Relaxed structures from a DFT study of Al on Hf's site in HfZrO4 (Cmmm)

They can include metastable forms and reference structures, such as a clean host or a free molecule. Learned potentials proposed many of the starting structures, and made any amorphous part.

A periodic cell (AlHf23O96Zr24, charge +2, atomic moments summing to 0.9 μB), relaxed in r2SCAN:
144
Lattice="-13.71 0 0 -6.855 -6.8707 9.7154 -6.855 6.8707 9.7154" pbc="T T T"
O -9.035 -0.002 0.021
Hf -6.858 -0.006 0.016
O -2.064 -0.003 0.012
O -12.349 0.415 0.697
Zr -3.439 -0.013 1.606
Zr -10.203 0.025 1.753
O -15.737 0.013 3.191
O -4.751 -0.012 3.247
Hf -13.685 -0.116 3.316
O -11.625 -0.035 3.294
O -8.927 0.005 3.275
Hf -6.807 -0.008 3.258
O -13.699 1.273 4.829
Zr -13.71 3.4 4.85
O -17.129 -2.117 4.864
O -10.273 -2.11 4.872
O -13.708 -1.345 4.876
O -6.848 -1.339 4.861
Zr -17.112 -0.004 4.866
Zr -10.283 0.002 4.93
O -6.844 1.309 4.869
O -17.124 2.106 4.867
O -10.274 2.11 4.863
Zr -6.848 3.428 4.864
O -15.059 -3.458 6.478
O -12.367 -3.45 6.478
O -8.2 -3.474 6.489
O -5.514 -3.483 6.496
Hf -17.147 -3.438 6.475
Hf -10.281 -3.442 6.482
O -15.776 -0.001 6.479
Hf -13.708 0.005 6.527
O -11.629 -0.007 6.504
O -8.925 -0.008 6.502
Hf -6.838 -0.033 6.483
O -4.751 -0.012 6.466
Hf -17.14 3.435 6.474
O -15.055 3.423 6.471
O -12.37 3.417 6.472
Hf -10.28 3.432 6.485
O -8.196 3.448 6.486
O -5.504 3.453 6.488
O -13.752 -5.575 8.09
O -17.153 -4.794 8.118
O -10.276 -4.77 8.098
Zr -6.867 -3.534 8.111
Zr -13.706 -3.444 8.102
O -17.119 -2.121 8.092
O -10.271 -2.125 8.104
O -6.852 -1.352 8.105
O -13.711 -1.332 8.107
Zr -17.128 0.001 8.1
Zr -10.271 -0.01 8.12
O -13.713 1.313 8.112
O -6.834 1.319 8.088
O -17.133 2.124 8.096
O -10.285 2.104 8.097
Zr -13.71 3.422 8.1
Zr -6.855 3.457 8.097
O -17.162 4.8 8.115
O -10.284 4.754 8.102
O -13.751 5.545 8.098
O -6.902 -5.634 8.203
O -6.84 5.564 8.198
Al -7.137 6.747 9.563
O -12.357 -3.454 9.715
O -19.2 -3.42 9.704
Hf -17.117 -3.422 9.72
O -15.045 -3.445 9.723
Hf -10.275 -3.449 9.719
O -18.475 0.002 9.713
O -15.788 -0.002 9.72
Hf -13.709 -0.014 9.747
O -11.624 -0.01 9.724
O -8.918 -0.006 9.719
Hf -6.838 0.009 9.666
O -19.221 3.427 9.727
Hf -17.134 3.438 9.719
O -15.06 3.438 9.719
O -12.373 3.431 9.717
Hf -10.294 3.422 9.716
O -8.208 3.409 9.713
O -11.642 6.862 9.702
O -8.183 -3.478 9.76
O -20.229 -5.69 11.11
O -20.655 5.593 11.165
O -13.726 -5.564 11.342
O -17.131 -4.76 11.341
O -10.302 -4.777 11.333
Zr -13.69 -3.439 11.343
Zr -20.504 -3.307 11.314
O -17.139 -2.11 11.339
O -10.263 -2.125 11.34
O -20.54 -1.312 11.332
Zr -17.137 0.011 11.332
Zr -10.263 -0.009 11.313
O -20.563 1.307 11.335
O -17.14 2.129 11.342
O -10.276 2.104 11.341
Zr -20.574 3.373 11.315
Zr -13.714 3.42 11.342
O -17.186 4.801 11.313
O -10.294 4.751 11.336
O -13.729 5.547 11.341
O -13.707 -1.333 11.352
O -13.714 1.313 11.352
O -21.876 -3.538 12.897
O -19.209 -3.461 12.949
Hf -10.269 -3.457 12.946
O -11.632 -0.008 12.925
O -21.906 3.469 12.945
O -19.236 3.49 12.939
O -12.349 -3.453 12.961
Hf -17.119 -3.42 12.969
O -15.045 -3.436 12.959
O -22.638 -0.007 12.954
Hf -20.551 0.005 12.97
O -18.474 -0.002 12.96
O -15.784 -0.004 12.954
Hf -13.719 -0.013 12.982
O -15.066 3.438 12.959
O -12.369 3.427 12.962
Hf -10.294 3.43 12.951
Hf -17.145 3.451 12.96
Zr -10.334 -0.009 14.5
O -23.97 -2.119 14.56
O -17.137 -2.11 14.58
O -20.548 -1.349 14.559
O -13.681 -1.328 14.603
Zr -17.101 0.002 14.566
O -20.537 1.308 14.573
O -13.688 1.303 14.606
O -23.988 2.102 14.57
O -17.151 2.116 14.561
Zr -20.569 3.394 14.584
Zr -13.716 3.417 14.583
O -22.589 -0.007 16.103
Hf -20.477 -0.034 16.19
O -18.453 -0.006 16.196
O -15.764 -0.014 16.199
Hf -13.675 -0.006 16.249
O -11.582 -0.003 16.224
Zr -23.772 0.008 17.644
Zr -17.105 -0.005 17.809

A periodic cell (AlHf11O48Zr12, charge +2, net moment 1 μB), relaxed in HSE06:
72
Lattice="6.855 -6.8707 0 -6.855 -6.8707 0 0 0 -9.7154" pbc="T T T"
O -1.318 -10.326 -9.684
O -2.182 -6.866 -9.695
O 4.782 -6.862 -9.714
O -1.326 -3.461 -9.71
O -5.534 -6.495 -8.985
O 0.322 -12.575 -8.309
O -0.09 -1.272 -8.292
Zr 0.063 -10.199 -8.124
O 3.415 -8.967 -8.105
O -3.465 -8.934 -8.126
O 0.011 -8.199 -8.105
Zr 3.42 -6.862 -8.122
O -0.011 -5.574 -8.102
O -3.423 -4.763 -8.096
O 3.41 -4.757 -8.102
Zr 0.027 -3.54 -8.118
Zr -3.37 -6.841 -7.997
O -1.305 -10.39 -6.539
Hf -3.42 -10.295 -6.492
O 1.342 -10.326 -6.483
Hf 3.441 -10.283 -6.479
O -2.09 -6.863 -6.481
Hf 0.055 -6.879 -6.453
O 2.119 -6.873 -6.476
O 4.816 -6.855 -6.53
O -1.312 -3.383 -6.507
O 1.335 -3.396 -6.497
O -4.77 -6.9 -6.438
Hf 0.01 -0.065 -6.378
O 0.024 -12.453 -4.862
Zr -0.008 -10.332 -4.865
O -3.389 -8.967 -4.867
O 3.434 -8.966 -4.857
O 0.017 -8.221 -4.871
Zr -3.473 -6.863 -4.875
Zr 3.49 -6.859 -4.869
O 0.03 -5.554 -4.87
O -3.405 -4.765 -4.869
O 3.424 -4.755 -4.873
Zr -0.003 -3.463 -4.856
O 0.022 -1.335 -4.836
O -2.031 -6.868 -3.306
O 2.141 -6.874 -3.259
O 1.324 -10.356 -3.238
Hf -3.431 -10.301 -3.248
O -1.333 -10.336 -3.246
Hf 3.421 -10.299 -3.245
O -4.713 -6.865 -3.199
Hf 0.102 -6.907 -3.243
O 4.801 -6.87 -3.244
O -1.329 -3.429 -3.238
O 1.33 -3.411 -3.237
Hf -6.819 -6.869 -3.147
Zr -3.199 -6.859 -1.77
Zr -0.013 -10.398 -1.615
O 3.45 -8.976 -1.63
O -3.447 -8.93 -1.603
O -0.041 -8.213 -1.628
Zr 3.466 -6.862 -1.633
O -0.024 -5.557 -1.631
O -3.447 -4.799 -1.606
O 3.441 -4.753 -1.629
Zr 0 -3.4 -1.617
O -0.061 -12.486 -1.518
O 0.001 -1.294 -1.512
Al 6.56 -6.96 -0.161
Hf -3.415 -10.303 -0.006
O 1.347 -10.278 -0.028
Hf 0.015 -6.875 -0.048
O 2.088 -6.867 -0.026
O 1.34 -3.456 -0.002
Hf -3.412 -3.424 -0.008

A periodic cell (AlHf11O48Zr12, charge +1), relaxed in HSE06:
72
Lattice="6.855 -6.8707 0 -6.855 -6.8707 0 0 0 -9.7154" pbc="T T T"
O -1.328 -10.334 -9.68
O -2.201 -6.858 -9.706
O 4.81 -6.855 -9.703
O -5.398 -6.411 -9.123
O 0.374 -12.589 -8.364
O -0.151 -1.335 -8.19
Zr 0.058 -10.199 -8.131
O 3.417 -8.965 -8.103
O -3.475 -8.933 -8.124
O 0.005 -8.195 -8.111
Zr 3.433 -6.861 -8.119
O -0.025 -5.554 -8.103
O 3.408 -4.752 -8.105
O -3.402 -4.746 -8.083
Zr -0.012 -3.397 -8.112
Zr -3.419 -6.826 -8.039
O -1.314 -10.394 -6.55
Hf -3.431 -10.295 -6.495
O 1.337 -10.335 -6.496
Hf 3.439 -10.285 -6.476
O -4.779 -6.901 -6.452
O -2.119 -6.852 -6.493
O 2.109 -6.869 -6.482
Hf 0.029 -6.85 -6.473
O 4.793 -6.813 -6.509
O -1.332 -3.43 -6.462
O 1.331 -3.404 -6.488
Hf -0.006 -0.171 -6.464
O 0.02 -12.471 -4.872
Zr -0.01 -10.379 -4.879
O -3.397 -8.962 -4.873
O 3.428 -8.958 -4.858
O 0.006 -8.232 -4.889
Zr -3.481 -6.858 -4.893
Zr 3.467 -6.849 -4.87
O -3.428 -4.762 -4.858
O 3.412 -4.747 -4.864
Zr -0.001 -3.483 -4.851
O 0.028 -5.571 -4.85
O 0.012 -1.36 -4.848
O -1.339 -10.334 -3.252
O -2.049 -6.873 -3.298
Hf -3.432 -10.289 -3.248
O 1.318 -10.344 -3.24
Hf 3.415 -10.284 -3.243
Hf 0.097 -6.953 -3.239
Hf -6.829 -6.862 -3.157
O -4.721 -6.873 -3.207
O 2.139 -6.879 -3.24
O 4.791 -6.88 -3.248
O -1.338 -3.426 -3.238
O 1.334 -3.414 -3.234
Zr -3.228 -6.85 -1.769
Zr -0.022 -10.422 -1.614
O 3.451 -8.97 -1.621
O -3.456 -8.925 -1.602
O -0.054 -8.219 -1.61
Zr 3.496 -6.856 -1.615
O -0.03 -5.561 -1.65
O -3.455 -4.788 -1.619
O 3.445 -4.747 -1.632
Zr -0.001 -3.404 -1.616
O -0.071 -12.488 -1.537
O 0.011 -1.301 -1.487
Al 6.621 -7.023 -0.064
Hf -3.43 -10.3 -0.004
O 1.343 -10.265 -0.031
O 2.097 -6.857 -0.024
Hf 0.01 -6.832 -0.034
O -1.341 -3.479 -0.02
O 1.33 -3.465 -0.003
Hf -3.419 -3.433 -0.004

A periodic cell (AlHf11O48Zr12, charge -1), relaxed in HSE06:
72
Lattice="6.855 -6.8707 0 -6.855 -6.8707 0 0 0 -9.7154" pbc="T T T"
Al 0.001 -13.732 -9.712
Hf 0.001 -6.87 -9.714
O 0.002 -12.451 -8.193
O 0.002 -1.294 -8.189
Zr 0.001 -10.376 -8.112
O -3.44 -8.981 -8.095
O 3.441 -8.981 -8.096
O 0.001 -8.212 -8.1
Zr -3.506 -6.873 -8.124
Zr 3.504 -6.872 -8.121
O 0.001 -5.534 -8.101
O -3.439 -4.764 -8.095
O 3.44 -4.763 -8.096
Zr 0.001 -3.358 -8.112
Hf -0.001 -13.738 -6.533
O -1.333 -10.332 -6.482
O 1.335 -10.331 -6.482
O -4.768 -6.872 -6.466
O -2.105 -6.872 -6.495
Hf 0 -6.869 -6.499
O 2.107 -6.872 -6.494
O 4.768 -6.872 -6.465
Hf -3.426 -3.437 -6.48
O -1.333 -3.412 -6.482
O 1.335 -3.413 -6.482
Hf 3.429 -3.437 -6.48
O 0.001 -12.42 -4.86
Zr 0.001 -10.325 -4.858
O -3.411 -8.98 -4.858
O 3.412 -8.981 -4.858
O 0.001 -8.208 -4.858
Zr -3.394 -6.873 -4.859
Zr 3.396 -6.872 -4.856
O 0 -5.538 -4.859
O -3.41 -4.764 -4.859
O 3.412 -4.765 -4.858
Zr 0.001 -3.419 -4.859
O 0.001 -1.325 -4.857
O -4.767 -6.87 -3.251
O 4.77 -6.87 -3.251
O -1.333 -10.333 -3.234
O 1.334 -10.334 -3.234
O -2.105 -6.872 -3.222
Hf 0.002 -6.873 -3.219
O 2.106 -6.872 -3.222
Hf -3.427 -3.438 -3.236
O -1.333 -3.415 -3.235
O 1.334 -3.415 -3.235
Hf 3.428 -3.438 -3.236
Hf 0.003 -0.004 -3.176
Zr 0 -10.378 -1.603
O -3.439 -8.981 -1.622
O 3.441 -8.981 -1.621
O 0.001 -8.213 -1.617
Zr -3.503 -6.873 -1.592
Zr 3.508 -6.872 -1.591
O 0 -5.533 -1.616
O -3.438 -4.764 -1.62
O 3.44 -4.764 -1.621
Zr 0.001 -3.366 -1.605
O -0.001 -12.453 -1.519
O -0.001 -1.295 -1.532
O -1.34 -10.293 0
O 1.342 -10.293 -0.001
O -4.85 -6.872 0
O -2.128 -6.873 0
O 2.13 -6.873 -0.001
O 4.852 -6.872 -0.001
O -1.34 -3.45 0
O 1.341 -3.451 -0.001
Hf -3.427 -3.437 0
Hf 3.428 -3.437 0

A periodic cell (AlHf11O48Zr12, net moment 1 μB), relaxed in HSE06:
72
Lattice="6.855 -6.8707 0 -6.855 -6.8707 0 0 0 -9.7154" pbc="T T T"
O -1.337 -10.305 -9.699
O 1.332 -10.304 -9.699
O -4.877 -6.857 -9.694
O 4.875 -6.857 -9.695
O -0.003 -12.482 -8.31
O -0.001 -1.289 -8.184
Zr -0.003 -10.161 -8.114
O -3.433 -8.98 -8.097
O 3.428 -8.979 -8.095
O -0.003 -8.159 -8.105
Zr -3.489 -6.876 -8.12
Zr 3.482 -6.874 -8.123
O -0.002 -5.52 -8.096
O -3.433 -4.769 -8.098
O 3.427 -4.767 -8.098
Zr -0.002 -3.366 -8.114
O -1.327 -10.352 -6.509
O 1.322 -10.352 -6.51
O -2.103 -6.865 -6.489
O 2.101 -6.866 -6.491
O -4.794 -6.847 -6.485
Hf -0.003 -6.826 -6.471
O 4.785 -6.847 -6.486
Hf -3.426 -3.447 -6.483
O -1.334 -3.413 -6.479
O 1.329 -3.413 -6.479
Hf 3.42 -3.446 -6.482
Hf -0.004 -0.137 -6.432
O -0.003 -12.447 -4.864
Zr -0.003 -10.356 -4.864
O -3.413 -8.976 -4.87
O 3.409 -8.976 -4.871
O -0.001 -8.223 -4.881
Zr -3.397 -6.868 -4.859
Zr 3.392 -6.868 -4.855
O -3.419 -4.764 -4.855
O 3.413 -4.763 -4.854
Zr -0.001 -3.47 -4.852
O -0.002 -5.55 -4.838
O -0.004 -1.353 -4.838
O -4.773 -6.881 -3.253
O 4.769 -6.882 -3.251
Hf -0.002 -13.727 -3.159
Hf -3.428 -10.297 -3.239
O -1.33 -10.331 -3.239
O 1.324 -10.331 -3.238
Hf 3.421 -10.297 -3.24
O -2.112 -6.883 -3.224
Hf -0.002 -6.936 -3.22
O 2.107 -6.885 -3.221
O -1.337 -3.416 -3.237
O 1.331 -3.414 -3.237
Zr -0.003 -10.389 -1.606
O -3.444 -8.976 -1.613
O 3.44 -8.977 -1.613
O -0.004 -8.214 -1.593
Zr -3.508 -6.869 -1.6
Zr 3.505 -6.867 -1.595
O -0.003 -5.539 -1.648
O -3.453 -4.763 -1.627
O 3.448 -4.763 -1.627
Zr -0.001 -3.381 -1.61
O -0.001 -12.458 -1.538
O -0.002 -1.312 -1.537
Al -0.002 -0.09 -0.065
O -2.132 -6.859 -0.006
O 2.124 -6.86 -0.007
Hf -0.004 -6.799 -0.03
O -1.34 -3.46 -0.004
O 1.335 -3.46 -0.004
Hf -3.422 -3.444 0
Hf 3.418 -3.445 -0.002

A periodic cell (AlHf11O48Zr12, charge +3), relaxed in HSE06:
72
Lattice="6.855 -6.8707 0 -6.855 -6.8707 0 0 0 -9.7154" pbc="T T T"
O -1.311 -10.328 -9.682
O -2.17 -6.878 -9.695
O -1.306 -3.396 -9.678
O -5.82 -6.758 -8.813
O 0.198 -1.018 -8.438
O 0.285 -12.565 -8.23
Zr 0.076 -10.166 -8.123
O 3.402 -8.975 -8.104
O -3.467 -8.934 -8.129
O -0.005 -8.184 -8.095
Zr 3.392 -6.87 -8.116
O -0.01 -5.586 -8.099
O -3.466 -4.803 -8.124
O 3.395 -4.765 -8.103
Zr 0.071 -3.62 -8.126
Zr -3.273 -6.869 -7.952
O -1.299 -10.396 -6.544
Hf -3.411 -10.307 -6.489
O 1.342 -10.32 -6.48
O -4.764 -6.901 -6.458
O 2.126 -6.877 -6.467
O 4.824 -6.877 -6.538
Hf -3.41 -3.427 -6.487
O -1.296 -3.35 -6.547
O 1.336 -3.386 -6.498
O -2.06 -6.875 -6.439
Hf 0.082 -6.886 -6.431
Hf 6.849 -6.871 -6.308
Zr -0.011 -10.288 -4.863
O -3.39 -8.971 -4.871
O 3.441 -8.98 -4.865
O 0.019 -8.21 -4.863
Zr -3.504 -6.873 -4.856
Zr 3.508 -6.872 -4.865
O 0.027 -5.541 -4.877
O -3.4 -4.777 -4.88
O 3.432 -4.764 -4.877
Zr -0.012 -3.454 -4.865
O 0.022 -12.432 -4.836
O 0.021 -1.317 -4.82
O -2.036 -6.869 -3.316
Hf 0.08 -6.868 -3.252
O 2.121 -6.87 -3.285
Hf -3.436 -3.445 -3.25
Hf 3.419 -3.438 -3.252
O 1.32 -10.361 -3.242
O -1.332 -10.331 -3.243
Hf -6.82 -6.869 -3.165
O -4.721 -6.867 -3.184
O 4.792 -6.864 -3.229
O -1.333 -3.443 -3.247
O 1.323 -3.41 -3.245
Zr -3.187 -6.871 -1.771
Zr 3.389 -6.869 -1.653
Zr -0.01 -10.366 -1.619
O 3.437 -8.983 -1.642
O -3.444 -8.933 -1.604
O -0.044 -8.208 -1.643
O -0.045 -5.556 -1.625
O -3.438 -4.811 -1.595
O 3.429 -4.76 -1.635
Zr -0.004 -3.414 -1.628
O -0.039 -1.3 -1.556
O -0.044 -12.483 -1.506
Al 6.401 -6.928 -0.343
Hf -0.001 -6.901 -0.059
Hf -3.407 -10.315 -0.013
O 1.347 -10.267 -0.03
O 2.06 -6.878 -0.02
O 4.71 -6.863 -0.017
O 1.344 -3.468 -0.023
Hf -3.405 -3.421 -0.013

A periodic cell (AlHf11O48Zr12, net moment 1 μB), relaxed in HSE06:
72
Lattice="6.855 -6.8707 0 -6.855 -6.8707 0 0 0 -9.7154" pbc="T T T"
O -0.004 -12.46 -8.216
O -0.004 -1.284 -8.215
Zr -0.003 -10.353 -8.113
O -3.444 -8.976 -8.1
O 3.436 -8.975 -8.102
O -0.004 -8.208 -8.1
Zr -3.482 -6.872 -8.108
Zr 3.474 -6.872 -8.109
O -0.004 -5.536 -8.101
O -3.444 -4.768 -8.101
O 3.436 -4.769 -8.102
Zr -0.003 -3.391 -8.113
O -1.336 -10.338 -6.488
O 1.328 -10.336 -6.488
Hf 3.424 -10.306 -6.482
O -4.776 -6.872 -6.476
O -2.111 -6.871 -6.489
Hf -0.004 -6.872 -6.493
O 2.103 -6.872 -6.491
O 4.769 -6.871 -6.478
Hf 6.851 -6.872 -6.523
O -1.336 -3.406 -6.487
O 1.328 -3.408 -6.487
Hf 3.424 -3.438 -6.481
O -0.004 -12.425 -4.859
Zr -0.004 -10.322 -4.86
O -3.415 -8.98 -4.86
O 3.408 -8.98 -4.858
O -0.004 -8.208 -4.859
Zr -3.407 -6.872 -4.858
Zr 3.4 -6.872 -4.861
O -0.003 -5.535 -4.859
O -3.416 -4.764 -4.86
O 3.408 -4.764 -4.858
Zr -0.004 -3.42 -4.859
O -0.004 -1.318 -4.86
O -1.335 -10.337 -3.231
O 1.328 -10.338 -3.231
Hf 3.424 -10.308 -3.236
O -4.777 -6.872 -3.241
O -2.111 -6.872 -3.228
Hf -0.004 -6.872 -3.224
O 2.103 -6.872 -3.229
O 4.769 -6.872 -3.242
Hf 6.851 -6.87 -3.199
O -1.335 -3.407 -3.231
O 1.329 -3.405 -3.23
Hf 3.424 -3.435 -3.236
Zr -0.004 -10.351 -1.605
O -3.442 -8.974 -1.617
O 3.437 -8.975 -1.618
O -0.004 -8.208 -1.618
Zr -3.481 -6.872 -1.609
Zr 3.473 -6.872 -1.611
O -0.004 -5.536 -1.617
O -3.442 -4.769 -1.617
O 3.437 -4.769 -1.618
Zr -0.004 -3.393 -1.606
O -0.004 -12.461 -1.503
O -0.004 -1.282 -1.501
O -1.342 -10.294 -0.001
O 1.335 -10.293 -0.002
Hf 3.424 -10.308 -0.002
O -4.882 -6.872 0
O -2.134 -6.872 -0.001
Hf -0.003 -6.872 -0.002
O 2.127 -6.872 -0.002
O 4.878 -6.872 -0.005
O -1.342 -3.451 -0.001
O 1.335 -3.45 -0.002
Hf 3.424 -3.436 -0.002
Al 0 0 -0.002

A periodic cell (AlHf11O48Zr12, charge +2, net moment 1 μB), relaxed in DD-RSH-CAM:
72
Lattice="6.855 -6.8707 0 -6.855 -6.8707 0 0 0 -9.7154" pbc="T T T"
O -1.312 -10.319 -9.683
O -2.198 -6.872 -9.705
O 4.795 -6.857 -9.703
O -1.323 -3.474 -9.71
O 1.332 -3.447 -9.706
O -5.514 -6.493 -9.018
O 0.331 -12.592 -8.303
O -0.165 -1.303 -8.271
Zr 0.068 -10.205 -8.127
O 3.428 -8.967 -8.106
O -3.473 -8.934 -8.123
O 0.018 -8.203 -8.105
Zr 3.416 -6.858 -8.119
O -0.008 -5.597 -8.106
O -3.418 -4.756 -8.094
O 3.412 -4.752 -8.105
Zr 0.015 -3.593 -8.111
Zr -3.399 -6.833 -8.021
O -1.296 -10.391 -6.54
Hf -3.418 -10.297 -6.494
O 1.338 -10.328 -6.484
Hf 3.442 -10.285 -6.479
O -2.11 -6.864 -6.497
Hf 0.045 -6.891 -6.45
O 2.118 -6.875 -6.478
O 4.811 -6.849 -6.528
O -1.309 -3.408 -6.498
O 1.329 -3.406 -6.501
O -4.772 -6.898 -6.44
Hf 0.005 -0.019 -6.358
Zr -0.004 -10.319 -4.863
O -3.393 -8.969 -4.872
O 3.44 -8.968 -4.859
O 0.016 -8.214 -4.868
Zr -3.463 -6.864 -4.883
Zr 3.479 -6.859 -4.87
O 0.03 -5.554 -4.873
O -3.406 -4.763 -4.867
O 3.425 -4.753 -4.871
Zr 0.002 -3.456 -4.853
O 0.017 -12.446 -4.846
O 0.02 -1.326 -4.842
O -2.032 -6.865 -3.306
O 2.15 -6.867 -3.251
Hf -3.427 -10.299 -3.249
O -1.326 -10.33 -3.246
O 1.321 -10.349 -3.238
Hf 3.423 -10.296 -3.245
O -4.71 -6.869 -3.208
Hf 0.106 -6.888 -3.243
O 4.796 -6.876 -3.248
O -1.32 -3.423 -3.236
O 1.327 -3.41 -3.233
Hf -6.819 -6.879 -3.137
Zr -3.203 -6.858 -1.781
Zr -0.012 -10.396 -1.614
O 3.458 -8.977 -1.627
O -3.444 -8.932 -1.607
O -0.036 -8.208 -1.636
Zr 3.483 -6.862 -1.628
O -0.019 -5.561 -1.626
O -3.437 -4.794 -1.615
O 3.443 -4.749 -1.628
Zr 0.001 -3.398 -1.608
O -0.064 -12.479 -1.525
O 0.004 -1.287 -1.496
Al 6.581 -6.924 -0.162
Hf 0.017 -6.897 -0.054
Hf -3.413 -10.298 -0.005
O 1.344 -10.279 -0.027
O 2.099 -6.873 -0.027
Hf -3.413 -3.428 -0.009

A periodic cell (AlHf11O48Zr12, charge +1), relaxed in DD-RSH-CAM:
72
Lattice="6.855 -6.8707 0 -6.855 -6.8707 0 0 0 -9.7154" pbc="T T T"
O -1.323 -10.322 -9.684
O -2.214 -6.858 -9.71
O 4.807 -6.863 -9.705
O -5.429 -6.418 -9.103
O 0.36 -12.606 -8.359
O -0.156 -1.342 -8.179
Zr 0.055 -10.186 -8.13
O 3.42 -8.971 -8.104
O -3.475 -8.939 -8.125
O 0.008 -8.188 -8.111
Zr 3.437 -6.866 -8.117
O -0.021 -5.556 -8.103
O 3.419 -4.753 -8.105
O -3.41 -4.746 -8.086
Zr -0.013 -3.396 -8.115
Zr -3.421 -6.827 -8.032
O -1.31 -10.379 -6.544
Hf -3.432 -10.296 -6.497
O 1.332 -10.33 -6.495
Hf 3.439 -10.287 -6.476
O -2.124 -6.851 -6.496
O 2.115 -6.866 -6.484
Hf 0.033 -6.845 -6.471
O 4.785 -6.825 -6.505
O -1.327 -3.432 -6.463
O 1.325 -3.406 -6.489
Hf -0.009 -0.164 -6.464
O -4.778 -6.903 -6.447
O 0.011 -12.467 -4.868
Zr -0.008 -10.375 -4.877
O -3.401 -8.968 -4.872
O 3.427 -8.964 -4.858
O 0.011 -8.225 -4.89
Zr -3.478 -6.862 -4.892
Zr 3.463 -6.853 -4.869
O 0.029 -5.566 -4.855
O -3.43 -4.761 -4.86
O 3.416 -4.747 -4.867
O 0.009 -1.356 -4.85
Zr -0.001 -3.476 -4.849
O -2.046 -6.873 -3.304
O 4.786 -6.88 -3.25
Hf -3.43 -10.294 -3.249
O -1.333 -10.334 -3.25
O 1.315 -10.345 -3.237
Hf 3.417 -10.289 -3.243
Hf -6.833 -6.858 -3.155
O -4.722 -6.874 -3.214
Hf 0.101 -6.947 -3.246
O 2.144 -6.877 -3.239
O -1.331 -3.424 -3.236
O 1.33 -3.415 -3.23
Zr -3.222 -6.854 -1.784
Zr -0.022 -10.42 -1.611
O 3.45 -8.975 -1.623
O -3.447 -8.934 -1.606
O -0.042 -8.204 -1.611
Zr 3.498 -6.859 -1.618
O -0.02 -5.563 -1.647
O -3.449 -4.786 -1.622
O 3.449 -4.747 -1.631
Zr -0.002 -3.401 -1.612
O -0.073 -12.482 -1.545
O 0.003 -1.298 -1.484
Al 6.615 -7.028 -0.06
Hf -3.429 -10.303 -0.003
O 1.339 -10.271 -0.027
O 2.108 -6.858 -0.023
Hf 0.022 -6.827 -0.033
O -1.338 -3.481 -0.02
O 1.329 -3.459 -0.005
Hf -3.419 -3.432 -0.008

A periodic cell (AlHf11O48Zr12, net moment 1 μB), relaxed in DD-RSH-CAM:
72
Lattice="6.855 -6.8707 0 -6.855 -6.8707 0 0 0 -9.7154" pbc="T T T"
O 0.024 -12.461 -8.217
O 0.023 -1.282 -8.216
Zr 0.009 -10.381 -8.116
O -3.436 -8.985 -8.093
O 3.455 -8.957 -8.116
O -0.001 -8.201 -8.096
Zr -3.5 -6.872 -8.113
O 0 -5.542 -8.096
O -3.437 -4.758 -8.093
O 3.454 -4.787 -8.116
Zr 0.009 -3.363 -8.116
Zr 3.315 -6.872 -8.026
Hf 6.842 -6.872 -6.551
Hf -3.419 -10.306 -6.481
O -1.324 -10.346 -6.488
O 1.338 -10.327 -6.484
O -4.783 -6.872 -6.475
O -2.138 -6.872 -6.483
Hf -0.065 -6.872 -6.487
O 2.084 -6.872 -6.457
O 4.738 -6.872 -6.497
Hf -3.419 -3.438 -6.481
O -1.323 -3.398 -6.488
O 1.338 -3.417 -6.484
O -0.019 -12.424 -4.859
Zr 0.007 -10.327 -4.859
O -3.413 -8.989 -4.859
O 3.422 -8.975 -4.859
O -0.027 -8.204 -4.859
Zr -3.452 -6.872 -4.86
Zr 3.469 -6.872 -4.859
O -0.027 -5.539 -4.859
O -3.414 -4.755 -4.859
O 3.421 -4.769 -4.859
Zr 0.007 -3.416 -4.859
O -0.019 -1.319 -4.859
O 2.084 -6.872 -3.261
Hf -3.419 -10.306 -3.238
O -1.323 -10.345 -3.23
O 1.338 -10.327 -3.234
O -4.782 -6.872 -3.244
O -2.138 -6.872 -3.236
Hf -0.064 -6.871 -3.231
O 4.738 -6.872 -3.222
Hf 6.843 -6.871 -3.168
Hf -3.419 -3.438 -3.238
O -1.324 -3.398 -3.231
O 1.338 -3.416 -3.234
Zr 3.316 -6.872 -1.692
Zr 0.009 -10.38 -1.603
O -3.437 -8.985 -1.625
O 3.456 -8.957 -1.602
O -0.001 -8.201 -1.622
Zr -3.499 -6.872 -1.606
O -0.001 -5.542 -1.622
O -3.437 -4.758 -1.625
O 3.455 -4.787 -1.602
Zr 0.008 -3.362 -1.603
O 0.024 -12.461 -1.503
O 0.023 -1.282 -1.502
Hf -3.426 -10.292 -0.002
O -1.332 -10.296 -0.002
O 1.344 -10.287 -0.002
Al -6.704 -6.872 -0.003
O -4.819 -6.872 -0.002
O -2.142 -6.872 -0.001
Hf -0.044 -6.872 -0.002
O 2.115 -6.872 -0.001
O 4.926 -6.871 -0.002
Hf -3.426 -3.452 -0.002
O 1.343 -3.456 -0.002
O -1.331 -3.448 -0.001
